Relaxed structures from a DFT study of Mg on Ca's site in CaF2 (Fm-3m)

They can include metastable forms and reference structures, such as a clean host or a free molecule. Learned potentials proposed many of the starting structures, and made any amorphous part.

A periodic cell (Ca38F78Mg, charge -1, atomic moments summing to 0.3 μB), relaxed in r2SCAN:
117
Lattice="-8.1575 5.4383 8.1575 -8.1575 -8.1575 5.4383 8.1575 5.4383 8.1575" pbc="T T T"
F -1.311 -1.306 1.257
Ca -2.689 0.024 2.71
F -4.065 -4.066 4.079
F -1.359 -1.358 4.059
F -4.076 -1.345 4.088
F -4.074 1.371 4.077
F -1.361 1.365 4.137
F 1.354 1.351 4.169
Ca -2.715 -2.712 5.434
Ca -5.427 0.022 5.442
Ca 0.004 0.003 5.447
Ca -2.718 2.725 5.444
Ca 2.715 2.715 5.438
Ca -5.449 -5.445 5.451
F -4.068 -4.064 6.802
F -6.802 -3.98 6.795
F -1.361 -1.357 6.804
F -6.794 -1.306 6.803
F -4.074 -1.349 6.799
F -6.792 1.396 6.793
F -4.076 1.366 6.808
F -1.356 1.364 6.826
F 1.363 1.36 6.842
F -6.903 4.139 6.845
F -4.094 4.079 6.796
F -1.355 4.077 6.807
F 1.363 4.08 6.807
F 4.079 4.078 6.803
F -6.592 -6.585 7.01
Ca -8.147 -5.444 8.151
Ca -5.44 -2.716 8.155
Ca -8.155 0.017 8.161
Ca -2.718 0.01 8.169
Ca 0.009 2.715 8.176
Ca -5.449 2.754 8.172
Ca -2.708 5.441 8.161
Ca 2.729 5.442 8.161
F -9.515 -4.062 9.53
F -6.791 -4.071 9.53
F -4.074 -4.073 9.521
F -6.795 -1.361 9.518
F -4.081 -1.355 9.517
F -1.362 -1.354 9.527
F -9.511 -1.347 9.522
F -6.799 1.333 9.515
F -9.516 1.38 9.522
F -4.078 1.365 9.519
F -1.354 1.359 9.532
F 1.367 1.36 9.538
F -4.038 4.078 9.522
F -1.334 4.081 9.525
F 1.376 4.083 9.525
F 4.098 4.079 9.526
F -6.741 4.022 9.566
Ca -8.147 -2.719 10.878
Ca -2.72 -2.713 10.875
Ca -10.871 0.005 10.886
Ca -5.431 0.007 10.88
Ca 0.018 -0.013 10.917
Ca -2.715 2.717 10.883
Ca 2.725 2.723 10.891
Ca -8.138 2.753 10.864
Ca 0.01 5.447 10.877
Ca -5.451 5.452 10.864
F -12.18 -1.358 12.24
F -9.485 -1.356 12.235
F -6.781 -1.358 12.239
F -4.06 -1.355 12.232
F -1.359 1.348 12.239
F -9.507 1.365 12.239
F -6.79 1.363 12.234
F -4.074 1.358 12.245
F 1.359 1.416 12.248
F -4.067 4.08 12.245
F -1.357 4.085 12.238
F 1.369 4.111 12.24
F -4.07 6.805 12.245
F -1.353 6.8 12.234
F 1.362 6.811 12.235
F -1.31 -1.462 12.289
F -6.795 4.077 12.27
Ca -8.146 0.008 13.594
Ca -2.683 -0.013 13.616
Ca -5.432 2.724 13.595
Ca 0.003 2.735 13.602
Ca -2.722 5.445 13.596
Ca 0.003 8.162 13.588
F -12.149 -1.365 14.948
F -9.483 -1.354 14.957
F -6.794 -1.353 14.955
F -4.116 -1.362 14.952
F -9.51 1.364 14.952
F -6.793 1.363 14.962
F -4.072 1.365 14.958
F -1.357 1.416 14.961
F -6.794 4.077 14.959
F -4.078 4.083 14.962
F -1.358 4.11 14.959
F -4.078 6.798 14.96
F -1.361 6.811 14.956
F -1.361 9.514 14.953
F -1.446 -1.266 15.052
Mg -0.164 10.674 16.151
Ca -10.88 0 16.308
Ca -5.427 0.01 16.317
Ca -8.155 2.722 16.319
Ca -2.714 2.725 16.319
Ca -5.439 5.436 16.33
Ca -2.725 8.156 16.321
F -6.808 4.073 17.641
F -9.517 1.361 17.674
F -6.791 1.362 17.685
F -4.077 1.372 17.682
F -4.073 4.086 17.678
F -4.076 6.802 17.68
Ca -5.447 2.742 19.063
F -6.698 4.173 20.305

A periodic cell (Ca38F78Mg, charge +1, atomic moments summing to 0.9 μB), relaxed in r2SCAN:
117
Lattice="-8.1575 5.4383 8.1575 -8.1575 -8.1575 5.4383 8.1575 5.4383 8.1575" pbc="T T T"
F -1.338 -1.344 1.273
Ca -2.708 -0.016 2.711
F 1.353 1.353 3.85
F -4.042 -4.044 4.041
F -1.344 -1.349 4.048
F -4.073 -1.358 4.074
F -4.07 1.347 4.072
F -1.366 1.369 4.084
Ca -5.326 -5.329 5.382
Ca -2.693 -2.695 5.434
Ca -5.441 -0.001 5.432
Ca -0.003 -0.008 5.43
Ca 2.718 2.718 5.41
Ca -2.732 2.705 5.452
F -6.967 -6.971 5.886
F 1.355 1.355 6.711
F -9.368 -6.919 6.784
F -6.777 -4.204 6.802
F -4.052 -4.051 6.788
F -6.8 -1.393 6.796
F -4.081 -1.355 6.793
F -1.353 -1.356 6.799
F -6.803 1.4 6.796
F -4.108 1.374 6.806
F -1.365 1.35 6.789
F -4.126 4.074 6.805
F -1.387 4.084 6.792
F 1.361 4.074 6.781
F 4.077 4.061 6.777
F -6.95 4.236 6.903
Ca -2.745 0.008 8.15
Ca -0.01 2.727 8.129
Ca 2.73 5.429 8.144
Ca -8.235 -5.392 8.185
Ca -5.436 -2.717 8.166
Ca -8.155 0.004 8.155
Ca -5.49 2.757 8.166
F -9.532 -4.068 9.517
F -6.819 -4.079 9.513
F -4.081 -4.09 9.504
F -9.518 -1.356 9.508
F -4.075 -1.37 9.523
F -1.37 -1.352 9.535
F -6.793 -1.342 9.514
F -9.521 1.372 9.512
F -6.808 1.41 9.523
F -4.1 1.375 9.512
F -1.379 1.367 9.504
F 1.339 1.354 9.475
F -4.106 4.075 9.516
F -1.375 4.077 9.509
F 1.355 4.074 9.5
F 4.094 4.068 9.504
F -6.913 4.227 9.52
Ca -0.055 0.039 10.843
Ca -8.159 -2.707 10.883
Ca -2.709 -2.734 10.887
Ca -10.857 0 10.858
Ca -5.426 0.006 10.88
Ca -8.164 2.724 10.877
Ca -2.724 2.701 10.875
Ca 2.717 2.736 10.85
Ca -5.393 5.356 10.913
Ca -0.007 5.432 10.874
F -12.223 -1.355 12.229
F -9.511 -1.356 12.238
F -6.776 -1.359 12.238
F -4.017 -1.371 12.232
F -1.358 1.313 12.232
F -9.509 1.366 12.242
F -6.792 1.361 12.239
F 1.366 1.365 12.216
F -4.071 4.048 12.239
F -1.36 4.05 12.233
F 1.36 4.073 12.228
F -4.086 6.769 12.238
F -1.365 6.794 12.237
F 1.35 6.798 12.241
F -1.198 -1.507 12.326
F -4.06 1.333 12.25
F -6.781 4.065 12.27
Ca -10.887 -2.718 13.592
Ca -2.675 -0.052 13.598
Ca -8.158 0 13.601
Ca -5.424 2.684 13.622
Ca 0.005 2.709 13.587
Ca -2.71 5.419 13.599
Ca -0.01 8.162 13.603
F -6.792 -1.371 14.95
F -1.359 1.332 14.946
F -4.09 6.784 14.94
F -9.566 -1.362 14.957
F -4.028 -1.378 14.951
F -12.367 -1.341 14.968
F -4.055 1.328 14.958
F -9.511 1.36 14.973
F -6.795 1.351 14.98
F -6.804 4.068 15.002
F -4.081 4.068 14.956
F -1.348 4.062 14.95
F -1.367 6.792 14.953
F -1.359 9.518 15.018
Ca -10.881 -0.005 16.323
Ca -5.43 -0.023 16.31
Ca -8.166 2.706 16.33
Ca -2.726 2.722 16.305
Ca -5.44 5.436 16.303
Ca -2.748 8.126 16.302
Mg -0.226 10.645 16.301
F -6.787 1.348 17.706
F -4.072 1.339 17.673
F -9.521 1.355 17.703
F -4.088 4.064 17.668
F -4.097 6.779 17.665
F -6.799 4.076 17.767
Ca -5.396 2.661 19.012
F -6.696 4.179 20.263

A periodic cell (Ca38F78Mg), relaxed in r2SCAN:
117
Lattice="-8.1575 5.4383 8.1575 -8.1575 -8.1575 5.4383 8.1575 5.4383 8.1575" pbc="T T T"
F -1.287 -1.288 1.29
Ca -2.693 -0.002 2.689
F -4.085 -4.087 4.08
F -4.07 -1.358 4.074
F -1.36 -1.36 4.061
F -4.067 1.357 4.069
F -1.36 1.357 4.063
F 1.361 1.361 4.058
Mg -8.152 -8.153 5.443
Ca -5.467 -5.464 5.437
Ca -2.726 -2.724 5.437
Ca -5.434 0.003 5.433
Ca 0.002 -0.002 5.431
Ca -2.723 2.719 5.436
Ca 2.725 2.718 5.436
F -6.873 -6.874 6.723
F -6.793 -4.096 6.8
F -4.088 -4.087 6.8
F -6.8 -1.36 6.8
F -4.078 -1.359 6.798
F -1.36 -1.359 6.799
F -6.795 1.378 6.793
F -4.088 1.368 6.799
F -1.359 1.359 6.791
F 1.36 1.358 6.793
F -4.098 4.078 6.797
F -1.365 4.077 6.8
F 1.366 4.078 6.798
F 4.096 4.08 6.799
F -6.874 4.155 6.872
Ca -8.158 -5.465 8.129
Ca -5.433 -2.721 8.164
Ca -8.158 0.011 8.157
Ca -2.726 0.006 8.16
Ca -5.469 2.746 8.156
Ca 0.001 2.713 8.164
Ca 2.729 5.438 8.16
F -6.864 4.147 9.448
F -9.515 -4.087 9.509
F -6.799 -4.088 9.512
F -4.07 -4.076 9.526
F -9.519 -1.355 9.518
F -6.796 -1.354 9.516
F -4.072 -1.36 9.528
F -1.36 -1.355 9.534
F -9.516 1.378 9.516
F -6.798 1.376 9.519
F -4.086 1.37 9.513
F -1.359 1.35 9.525
F 1.362 1.351 9.523
F -4.098 4.078 9.519
F -1.363 4.079 9.516
F 1.363 4.079 9.52
F 4.099 4.076 9.517
Ca -8.156 2.745 10.848
Ca -8.156 -2.724 10.871
Ca -2.687 -2.72 10.903
Ca -10.879 0.004 10.875
Ca -5.435 0.005 10.877
Ca 0.002 -0.027 10.906
Ca -2.721 2.713 10.877
Ca 2.723 2.716 10.878
Ca -5.468 5.435 10.852
Ca 0 5.444 10.883
F -12.254 -1.357 12.238
F -9.52 -1.359 12.234
F -6.793 -1.36 12.238
F -4.056 -1.359 12.235
F -4.069 1.349 12.241
F -1.359 1.339 12.235
F 1.36 1.344 12.238
F -9.518 1.369 12.231
F -6.797 1.368 12.229
F -6.797 4.074 12.223
F -4.085 4.078 12.226
F -1.361 4.071 12.238
F 1.362 4.074 12.237
F -4.088 6.794 12.227
F -1.359 6.806 12.242
F 1.358 6.806 12.245
F -1.285 -1.434 12.313
Ca -10.886 -2.719 13.594
Ca -8.158 0.007 13.59
Ca -2.688 -0.028 13.6
Ca -5.431 2.712 13.595
Ca 0.001 2.708 13.597
Ca -2.723 5.44 13.591
Ca -0.003 8.185 13.625
F -1.289 -1.428 14.891
F -12.257 -1.361 14.956
F -9.524 -1.359 14.955
F -6.793 -1.358 14.954
F -4.061 -1.359 14.958
F -1.362 1.344 14.96
F -9.518 1.361 14.959
F -6.798 1.36 14.964
F -4.069 1.351 14.956
F -6.797 4.078 14.954
F -4.079 4.077 14.956
F -1.357 4.078 14.954
F -4.069 6.805 14.954
F -1.362 6.81 14.954
F -1.294 9.582 15.02
Ca -10.88 0.002 16.319
Ca -5.434 0 16.319
Ca -8.16 2.721 16.324
Ca -2.723 2.716 16.32
Ca -5.431 5.444 16.317
Ca -2.688 8.184 16.313
F -9.517 1.359 17.691
F -6.796 1.362 17.694
F -4.09 1.363 17.686
F -6.797 4.079 17.69
F -4.086 4.078 17.68
F -4.071 6.807 17.674
Ca -5.465 2.723 19.064
F -6.863 4.014 20.459

A periodic cell (Ca38F78Mg, charge -2), relaxed in r2SCAN:
117
Lattice="-8.1575 5.4383 8.1575 -8.1575 -8.1575 5.4383 8.1575 5.4383 8.1575" pbc="T T T"
F -1.236 -1.263 1.284
Ca -2.703 0.021 2.706
F -1.376 -1.4 4.046
F -4.092 -4.093 4.059
F -4.093 -1.353 4.083
F -4.092 1.36 4.069
F -1.375 1.309 4.156
F 1.29 1.269 4.226
Ca -2.734 -2.732 5.41
Ca -5.445 0.009 5.442
Ca -2.701 2.7 5.408
Ca 2.704 2.708 5.351
Ca -0.025 -0.041 5.455
Ca -5.514 -5.509 5.563
F -4.019 -4.024 6.738
F -6.884 -3.93 6.712
F -4.093 -1.359 6.79
F -1.384 -1.394 6.792
F -6.801 -1.299 6.795
F -4.071 1.34 6.79
F -1.364 1.334 6.831
F 1.364 1.342 6.836
F -6.795 1.414 6.794
F -4.086 4.04 6.766
F -1.351 4.041 6.781
F 1.357 4.06 6.808
F 4.068 4.069 6.807
F -6.867 4.183 6.905
F -5.627 -5.631 7.964
Ca -8.027 -5.511 8.079
Ca -5.45 -2.826 8.14
Ca -2.693 5.399 8.126
Ca -8.15 0 8.157
Ca -2.73 -0.026 8.162
Ca -5.416 2.714 8.151
Ca 0.015 2.694 8.16
Ca 2.716 5.42 8.152
Mg -7.854 5.304 8.454
F -9.522 -4.093 9.491
F -9.519 -1.351 9.516
F -6.8 -1.384 9.501
F -4.086 -1.371 9.513
F -1.358 -1.361 9.496
F -6.795 1.295 9.514
F -4.083 1.339 9.508
F -9.512 1.388 9.519
F -1.374 1.358 9.512
F 1.37 1.356 9.52
F -6.751 3.905 9.547
F -4.059 4.052 9.499
F -1.332 4.069 9.509
F 1.369 4.077 9.523
F 4.121 4.068 9.519
F -6.851 -4.033 9.577
F -4.036 -4.041 9.561
Ca -5.475 5.583 10.837
Ca -8.17 -2.733 10.868
Ca -2.68 -2.705 10.916
Ca -10.895 -0.006 10.882
Ca -5.44 -0.035 10.866
Ca 0 0.005 10.906
Ca -8.144 2.703 10.886
Ca -2.739 2.732 10.865
Ca 2.717 2.711 10.888
Ca -0.004 5.468 10.876
F -12.15 -1.4 12.216
F -9.485 -1.372 12.228
F -6.799 -1.38 12.233
F -4.095 -1.367 12.234
F -1.387 -1.309 12.207
F -9.519 1.336 12.231
F -6.799 1.329 12.235
F -4.097 1.351 12.216
F -1.387 1.416 12.209
F 1.329 1.46 12.225
F -6.807 4.046 12.237
F -4.079 4.074 12.231
F -1.378 4.121 12.213
F 1.357 4.137 12.225
F -1.347 6.823 12.24
F 1.354 6.828 12.245
F -4.014 6.752 12.307
Ca -8.165 -0.013 13.596
Ca -2.689 0.002 13.589
Ca -5.437 2.724 13.568
Ca -0.03 2.767 13.565
Ca -2.716 5.444 13.606
Ca -0.018 8.208 13.616
F -12.091 -1.45 14.874
F -4.174 -1.376 14.938
F -9.513 1.34 14.943
F -4.092 1.362 14.94
F -1.381 1.457 14.916
F -6.8 4.055 14.929
F -4.082 4.075 14.945
F -1.365 9.519 14.949
F -9.491 -1.365 14.954
F -6.817 -1.359 14.95
F -6.802 1.349 14.956
F -1.362 4.126 14.959
F -4.071 6.808 14.966
F -1.347 6.81 14.964
F -1.614 -1.137 15.163
Ca -10.974 -0.012 16.3
Ca -5.437 0.003 16.309
Ca -8.167 2.702 16.309
Ca -2.706 2.706 16.302
Ca -5.437 5.437 16.311
Ca -2.691 8.192 16.303
F -6.817 4.063 17.578
F -9.52 1.363 17.658
F -6.795 1.364 17.704
F -4.078 1.361 17.659
F -4.072 4.082 17.656
F -4.07 6.805 17.671
Ca -5.436 2.747 19.044
F -6.584 4.297 20.137

A periodic cell (Ca38F78Mg, charge -2), relaxed in r2SCAN:
117
Lattice="-8.1575 5.4383 8.1575 -8.1575 -8.1575 5.4383 8.1575 5.4383 8.1575" pbc="T T T"
F -1.435 -1.44 1.442
Ca -2.674 -0.013 2.695
F -1.356 1.371 4.045
F -3.994 -4.005 4.134
F -4.059 -1.34 4.08
F -1.33 -1.346 4.114
F -4.062 1.36 4.073
F 1.36 1.345 4.172
Ca -5.491 -5.502 5.301
Ca -2.706 -2.709 5.449
Ca -5.421 0.007 5.443
Ca 0.02 0.004 5.448
Ca -2.722 2.732 5.436
Ca 2.733 2.704 5.462
F -6.64 3.902 6.644
F -4.079 -4.086 6.813
F -6.829 -3.985 6.826
F -4.066 -1.356 6.808
F -1.354 -1.354 6.799
F -6.792 -1.335 6.815
F -6.802 1.304 6.809
F -4.069 1.356 6.805
F -1.352 1.364 6.784
F 1.374 1.352 6.834
F -3.994 4.064 6.82
F -1.308 4.072 6.802
F 1.398 4.083 6.812
F 4.134 4.081 6.801
F -6.549 -6.567 7.053
Ca -8.117 -5.448 8.135
Ca -5.432 -2.737 8.147
Ca -5.445 2.765 8.144
Ca -8.154 0.009 8.177
Ca -2.699 0.003 8.18
Ca 0.01 2.717 8.165
Ca -2.672 5.409 8.189
Ca 2.741 5.436 8.178
F -6.88 4.181 9.423
F -9.494 -4.082 9.527
F -6.781 -4.082 9.544
F -4.074 -4.082 9.53
F -9.493 -1.375 9.531
F -6.782 -1.351 9.523
F -4.081 -1.364 9.523
F -1.369 -1.373 9.482
F -9.499 1.319 9.518
F -6.781 1.387 9.519
F -4.071 1.352 9.519
F -1.355 1.355 9.519
F 1.327 1.443 9.471
F -4.07 4.042 9.544
F -1.333 4.069 9.545
F 1.361 4.104 9.53
F 4.052 4.095 9.522
Ca -8.155 2.755 10.834
Ca -5.434 5.446 10.837
Ca -8.141 -2.715 10.876
Ca -2.689 -2.702 10.877
Ca 0.166 -0.051 10.942
Ca -10.96 -0.01 10.896
Ca -5.427 0.007 10.874
Ca 2.726 2.637 10.9
Ca -2.694 2.699 10.889
Ca 0.032 5.449 10.894
F -9.459 -1.361 12.239
F -6.784 -1.362 12.242
F -4.122 -1.363 12.245
F -1.499 -1.279 12.153
F -9.488 1.368 12.23
F -6.78 1.365 12.218
F -4.071 1.352 12.24
F -6.778 4.073 12.196
F -4.056 4.079 12.242
F 1.377 4.129 12.246
F -1.349 6.802 12.24
F 1.377 6.816 12.244
F -12.073 -1.439 12.329
F -1.361 1.403 12.254
F 1.296 1.519 12.325
F -1.356 4.11 12.252
F -4.077 6.798 12.254
Mg 0.06 -2.503 13.332
Ca -8.142 0.006 13.575
Ca -2.676 -0.009 13.584
Ca -5.426 2.734 13.586
Ca -0.015 2.75 13.629
Ca -2.729 5.457 13.609
Ca 0.034 8.194 13.603
F -1.201 -1.486 14.832
F -9.518 1.345 14.947
F -6.79 1.359 14.917
F -4.072 1.367 14.944
F -6.788 4.076 14.902
F -1.354 6.844 14.948
F -12.118 -1.404 14.98
F -9.443 -1.359 14.965
F -6.746 -1.343 14.958
F -4.014 -1.342 14.965
F -1.379 1.333 14.981
F -4.079 4.084 14.952
F -1.368 4.104 14.976
F -4.068 6.8 14.973
F -1.218 9.652 15.072
Ca -10.886 -0.013 16.305
Ca -5.418 0.028 16.331
Ca -8.173 2.694 16.296
Ca -2.71 2.703 16.325
Ca -2.67 8.195 16.329
Ca -5.434 5.432 16.429
F -6.873 4.01 17.524
F -6.805 1.356 17.602
F -3.995 4.031 17.611
F -4.015 6.857 17.643
F -9.536 1.338 17.696
F -4.07 1.355 17.684
Ca -5.49 2.869 19.107
F -5.591 5.27 19.204

A periodic cell (Ca19F40Mg, charge -2), relaxed in r2SCAN:
60
Lattice="-2.7192 5.4383 8.1575 8.1575 5.4383 2.7192 -8.1575 5.4383 -2.7192" pbc="T T T"
F -6.876 6.686 -1.448
F -4.11 6.865 -1.342
Ca -2.727 2.706 -0.03
Ca -5.458 5.429 -0.02
Ca -0.054 5.403 0.031
Ca -2.729 8.197 0.018
F -4.116 4.079 1.329
F -1.436 4.068 1.329
F -6.797 6.817 1.284
F 4.049 6.861 1.35
F 1.274 3.991 1.359
F 3.95 4.138 1.397
F 1.269 6.681 1.397
F -4.142 6.839 1.363
F -1.425 6.792 1.385
F -4.122 9.536 1.365
F -1.384 9.491 1.386
F 1.612 9.232 1.673
Ca -2.81 5.49 2.7
Ca 2.682 5.499 2.711
Ca -5.572 8.214 2.72
Ca -0.021 8.17 2.737
Ca -2.708 10.88 2.661
Ca -0.067 2.716 2.767
F -8.379 8.386 2.918
F -1.481 4.166 3.92
F 1.365 4.162 3.997
F 6.836 6.786 3.989
F -1.438 12.201 4.005
F -1.388 6.81 4.083
F 1.34 6.84 4.114
F 4.07 6.82 4.079
F -4.121 6.883 4.073
F -1.363 9.543 4.086
F -4.052 9.577 4.053
F -4.086 12.312 4.085
F -6.669 9.631 4.152
F 1.306 9.596 4.216
Ca -2.721 8.203 5.406
Ca -5.405 10.949 5.445
Ca -0.086 5.321 5.494
Ca 2.676 8.197 5.46
Ca -0.046 11.012 5.47
Ca -2.62 13.699 5.525
F 4.021 9.592 6.734
F -4.017 6.725 6.824
F 1.338 6.835 6.812
F -1.377 6.988 6.783
F -4.066 9.474 6.775
F -6.696 9.597 6.802
F -1.369 9.584 6.792
F 1.396 12.208 6.838
F 1.325 9.537 6.858
F -4.112 12.184 6.856
F -1.477 12.162 6.908
Mg -2.52 5.645 7.929
Ca -0.088 13.704 8.032
Ca -0.028 8.188 8.162
Ca 2.701 10.886 8.179
F 3.814 9.348 9.348

A periodic cell (Ca38F78Mg, charge -2), relaxed in r2SCAN:
117
Lattice="-8.1575 5.4383 8.1575 -8.1575 -8.1575 5.4383 8.1575 5.4383 8.1575" pbc="T T T"
F -1.387 -1.409 1.388
Ca -2.679 -0.01 2.674
F -4.038 1.328 4.029
F 1.361 1.363 4.049
F -4.085 -4.054 4.08
F -1.363 -1.357 4.094
F -4.086 -1.341 4.079
F -1.361 1.36 4.082
Ca -5.417 -5.433 5.438
Ca -2.737 -2.691 5.43
Ca -0.01 0.019 5.44
Ca -5.459 0.114 5.448
Ca 2.717 2.722 5.442
Ca -2.817 2.731 5.452
F -5.633 2.919 5.632
F -6.857 -6.903 6.694
F -6.795 -4.127 6.792
F -4.075 -4.058 6.805
F -6.808 -1.416 6.797
F -4.1 -1.354 6.795
F -1.389 -1.324 6.797
F -1.356 1.38 6.8
F 1.354 1.372 6.795
F -1.334 4.09 6.796
F 1.342 4.088 6.795
F 3.986 4.099 6.809
F -6.891 1.217 6.881
F -4.026 1.305 6.851
F -3.933 4.172 6.873
Ca -5.517 2.795 8.028
Ca -8.169 -5.487 8.127
Ca -5.449 -2.722 8.149
Ca -0.009 2.737 8.148
Ca -8.191 -0.045 8.187
Ca -2.736 0.016 8.177
F -9.508 -4.106 9.504
F -6.804 -4.106 9.506
F -4.095 -4.077 9.515
F -9.541 -1.4 9.538
F -6.803 -1.417 9.523
F -4.095 -1.363 9.509
F -1.38 -1.317 9.536
F -9.552 1.307 9.538
F -6.841 1.257 9.532
F -4.096 1.381 9.524
F -1.366 1.387 9.518
F 1.352 1.392 9.513
F -3.99 4.127 9.536
F -1.326 4.095 9.52
F 1.359 4.102 9.516
F 4.065 4.091 9.511
F -6.57 3.85 9.783
Ca -8.16 2.718 10.844
Ca -8.166 -2.746 10.871
Ca -2.707 -2.737 10.881
Ca -10.903 -0.012 10.884
Ca -5.441 0.015 10.858
Ca 0.003 0.019 10.865
Ca -2.742 2.729 10.867
Ca 2.716 2.758 10.882
Ca -5.436 5.417 10.868
Ca -0.012 5.453 10.883
F -6.792 -1.352 12.229
F -4.045 -1.35 12.226
F -9.493 -1.345 12.239
F 1.392 -1.179 12.208
F -1.363 1.338 12.232
F -9.534 1.364 12.239
F -6.793 1.367 12.229
F -4.072 1.354 12.242
F 1.36 1.428 12.235
F -1.366 4.072 12.237
F 1.355 4.104 12.245
F 1.301 6.76 12.172
F -1.258 -1.444 12.295
F -12.223 -1.333 12.252
F -6.819 4.097 12.335
F -4.076 4.08 12.252
F -4.079 6.804 12.252
F -1.371 6.813 12.252
Ca -10.852 -2.677 13.624
Ca -5.442 -2.697 13.599
Ca -8.147 0.028 13.591
Ca -2.699 -0.035 13.606
Ca -5.441 2.724 13.596
Ca 0.004 2.721 13.59
Ca -2.711 5.454 13.604
Ca 0.125 8.236 13.675
F -1.61 9.319 14.758
F -1.341 -1.379 14.927
F -6.8 -1.335 14.942
F -1.352 1.344 14.945
F -9.527 1.388 14.918
F -6.802 1.38 14.917
F -4.076 1.357 14.94
F -1.367 4.037 14.945
F -4.088 -1.35 14.952
F -12.241 -1.315 14.983
F -9.506 -1.322 14.971
F -6.802 4.104 14.981
F -4.085 4.086 14.963
F -1.383 6.71 14.987
F -4.096 6.797 14.961
Ca -10.86 0.021 16.339
Ca -2.719 2.715 16.302
Ca -8.188 2.766 16.293
Ca -5.441 5.438 16.339
Ca -2.695 8.157 16.316
Ca -5.455 0.022 16.403
F -6.877 1.458 17.526
F -9.537 1.408 17.599
F -4.015 1.411 17.609
F -6.813 4.116 17.677
F -4.085 4.088 17.672
F -4.102 6.807 17.694
Ca -5.483 2.58 19.078
Mg -7.882 2.861 21.469

A periodic cell (Ca19F40Mg), relaxed in r2SCAN:
60
Lattice="-2.7192 5.4383 8.1575 8.1575 5.4383 2.7192 -8.1575 5.4383 -2.7192" pbc="T T T"
F -6.942 6.654 -1.52
F -4.125 6.798 -1.363
Ca -2.695 2.681 0.009
Ca -5.458 5.415 -0.035
Ca -2.716 8.163 -0.018
Mg -0.018 10.859 0.028
F -1.239 9.641 1.214
F -4.078 4.065 1.334
F -6.798 6.795 1.307
F -1.364 6.832 1.342
F 1.345 4.026 1.352
F -1.363 4.093 1.372
F 4.047 4.068 1.357
F -4.091 6.785 1.369
F 1.369 6.762 1.354
F -4.043 9.501 1.361
F 1.35 9.505 1.36
Ca -0.016 2.692 2.698
Ca -2.731 5.44 2.712
Ca 2.716 5.421 2.72
Ca -5.446 8.153 2.712
Ca 0.003 8.172 2.689
Ca -2.705 10.88 2.706
F -1.37 6.793 4.045
F -1.37 9.504 4.037
F -1.36 4.065 4.108
F 1.361 4.068 4.07
F -4.096 6.796 4.121
F 1.343 6.796 4.067
F 4.069 6.781 4.071
F 6.796 6.789 4.086
F -6.854 9.504 4.066
F -4.097 9.507 4.074
F 1.352 9.519 4.08
F -4.07 12.232 4.076
F -1.361 12.238 4.085
F -9.676 9.678 4.22
Ca -0.031 5.451 5.444
Ca -2.706 8.131 5.447
Ca 2.713 8.146 5.431
Ca -5.444 10.861 5.428
Ca -0.008 10.88 5.431
Ca -2.743 13.614 5.461
F -1.327 6.84 6.746
F 1.374 6.781 6.793
F -4.084 9.448 6.795
F -6.79 9.503 6.788
F 1.351 9.507 6.802
F 4.074 9.521 6.78
F -1.37 9.558 6.779
F -4.102 12.191 6.794
F 1.352 12.23 6.778
F -1.366 12.293 6.8
F -3.927 6.634 6.94
Ca -0.031 8.129 8.128
Ca -2.729 10.871 8.147
Ca 2.725 10.851 8.18
Ca -0.03 13.616 8.164
F 4.039 9.478 9.498
F 1.392 12.238 9.505

A periodic cell (Ca19F40Mg, charge +2), relaxed in HSE06:
60
Lattice="-2.7192 5.4383 8.1575 8.1575 5.4383 2.7192 -8.1575 5.4383 -2.7192" pbc="T T T"
F -4.127 4.07 -1.335
F -4.331 6.849 -1.326
Ca -2.669 2.691 -0.023
Ca -5.376 5.329 0.091
Ca -0.007 5.445 0.053
Ca -2.782 8.111 0.068
Mg -0.287 10.5 0.133
F -6.814 6.764 1.128
F -4.041 4.027 1.405
F -1.358 4.004 1.377
F 1.403 3.952 1.372
F -4.073 6.733 1.391
F 1.376 6.865 1.377
F -1.396 9.415 1.361
F -4.079 9.51 1.372
F 1.173 9.829 1.369
F -1.334 6.737 1.58
Ca 2.775 5.46 2.722
Ca -5.422 8.139 2.691
Ca -2.713 10.887 2.74
Ca -0.07 2.755 2.77
Ca -2.746 5.38 2.769
Ca 0.031 8.18 2.784
F 7.175 6.56 4.044
F 1.396 4.024 4.054
F -1.328 4.121 4.119
F 1.408 6.747 4.083
F 4.204 6.79 4.079
F -4.026 6.859 4.072
F -6.79 9.503 4.102
F -1.385 9.535 4.064
F 1.381 9.473 4.104
F -4.151 9.597 4.06
F -4.121 12.255 4.136
F -1.402 12.286 4.084
F -9.602 9.62 4.191
F -1.304 6.865 4.583
Ca 0.159 5.294 5.41
Ca -2.882 8.354 5.404
Ca -0.004 10.908 5.402
Ca 2.756 8.141 5.462
Ca -5.512 10.926 5.473
Ca -2.747 13.612 5.506
F -1.39 6.782 6.571
F 1.353 12.274 6.717
F -3.966 6.785 6.848
F 1.266 6.843 6.816
F -1.346 9.473 6.802
F -4.13 9.588 6.82
F 1.446 9.621 6.768
F -1.39 12.234 6.815
F 4.103 9.527 6.874
F -4.167 12.257 6.896
F -1.492 6.666 8.04
Ca 0.217 8.425 8.139
Ca -0.01 13.61 8.137
Ca 2.803 10.962 8.169
F 1.463 9.589 9.538
F 1.393 12.267 9.483
F 4.102 9.554 9.652
